Computed properties of Pd2Zn3Al2 (C2/m)

The starting structure is a calculated one from the Alexandria database (agm003306399).

r2SCAN: meta-GGA DFT (VASP), gave the structure
PET-OMat-S: machine-learned potential, relaxed for itself

Computing times, on virtual CPUs of a shared AMD EPYC server
Method | k-points | One run
r2SCAN (VASP) | 11×11×6 | not given
r2SCAN (GPAW) | 11×11×6 | 16 min on 8 CPUs
TASK (VASP) | 11×11×6 | not given
HSE06 (VASP) | 10×10×6 | not given
PET-OMat-S | n/a | under 1 s on 1 CPU
One run is the wall time to compute the 7-atom cell from scratch, at fixed geometry with those k-points, plus any analysis of its bands, orbitals and charges, which differs between methods. HSE06 (VASP) takes its exact exchange from every second k-point along each axis.

The density of states is a broadened average over interpolated bands, and can be 20% or more from the value at the Fermi level itself.

Formation energy (eV/atom): r2SCAN gives −0.493, PET-OMat-S gives −0.473
Volume per atom (Å³): r2SCAN gives 14.17, PET-OMat-S gives 14.63
Bulk modulus (GPa): PET-OMat-S gives 116
Density of states at E_F (states/eV per atom): r2SCAN gives 0.18
Highest phonon at Γ (cm⁻¹): PET-OMat-S gives 341

It has no band gap in r2SCAN. It has none in HSE06 either.

At 0 K, local-orbital vdW-DF-cx in the program SIESTA finds no imaginary vibration at the zone centre.

The crystal is monoclinic (C2/m). Its primitive cell in extended XYZ format, in Å:
7
Lattice="4.3944 -1.7915 -0.0032 4.3944 1.7915 -0.0032 -0.6123 0 6.2979" pbc="T T T"
Al 0.944 0 2.647
Al 7.233 0 3.645
Zn 0 0 0
Zn 2.012 0 5.445
Zn 6.165 0 0.847
Pd 3.519 0 1.828
Pd 4.657 0 4.463